Trigonal KSnAs from first principles

The starting structure is a calculated one from the Alexandria database (agm005613423).

How was it computed?
Structure relaxed by r2SCAN in the program VASP. Also run on that structure: the hybrid HSE06 (VASP).

Computing times, on virtual CPUs of a shared Intel Xeon server
Method | k-points | One run
r2SCAN (VASP) | 8×8×8 | not given
rMS-RPBEl (VASP) | 8×8×8 | not given
MS2 (GPAW) | 8×8×8 | 2.9 min on 4 CPUs
PBEsol0 (VASP) | 5×5×5 | not given
HSE06 (VASP) | 5×5×5 | not given
RPA@r2SCAN (VASP) | n/a | not given
One run is the wall time to compute the 3-atom cell from scratch, at fixed geometry with those k-points, plus any analysis of its bands, orbitals and charges, which differs between methods. The RPA's time for a cell covers about twenty starts of its program, on the primitive cell and several k-meshes, which count as one run.

A mobility here is the drift mobility that phonons alone allow, with no impurities, defects or alloy disorder; a Hall mobility can be 0.6 to 2 times that. It is from the Boltzmann equation at the r2SCAN geometry, with bands fitted to a separate HSE06 run and spin–orbit coupling added. The phonons and couplings are PBEsol's, as the program for them takes no meta-GGA. The phonons are adjusted to match the speeds of sound and zone-centre vibrations of r2SCAN (VASP), and PBEsol's permittivity is lowered by a rule tuned to measured ones. In tests with r2SCAN the mobility was 0.7 to 1.2 times the highest measured one for the purest crystals (Si, Ge, GaAs and InP). Across 33 crystals this ratio was typically 1.3, as it was with PBEsol, and between 0.8 and 5 in four cases out of five. A change of under about 10% can be numerical. For electrons, two kinds of valley lie so close in energy that HSE06's usual error could change the mobility greatly.

Where are the atoms?
The crystal is trigonal (R3m). Its primitive cell in POSCAR format:
KSnAs
1.0
2.0537 3.557 0
-2.0537 3.557 0
0 -2.3714 6.5414
K As Sn
1 1 1
Direct
0 0 0.0001
0.2106 0.2106 0.6319
0.8091 0.8091 0.4272

What is known of its stability?
At 0 K, r2SCAN finds no imaginary vibration at the zone centre. The RPA's numerical error is about 5 meV per atom in a crystal with a clear gap and 15 in one without, or at times three times that, so it doesn't resolve smaller differences. In RPA@r2SCAN (VASP), at the r2SCAN geometry, this crystal's formation energy from the elements is −0.456 eV/atom.

What does the calculation predict?
Band gap (eV): r2SCAN gives 0.87, HSE06 gives 1.06
Formation energy (eV/atom): r2SCAN gives −0.488
Volume per atom (Å³): r2SCAN gives 31.86
Electron mobility at 300 K (mean over directions), in cm²/(V s): r2SCAN gives 1536

In r2SCAN the gap is nearly direct; the valence edge is mainly As p and Sn p; the conduction edge is mainly As s, Sn s and Sn p. Local-orbital LDA in the program GPAW disagrees on the band gap, giving 0.29 eV. The hybrid PBEsol0 in the program VASP disagrees on the band gap, giving 1.60 eV.

What has been measured?
A sample of this composition has been made, with a cell that fits P63mc (Arguilla et al., 2017).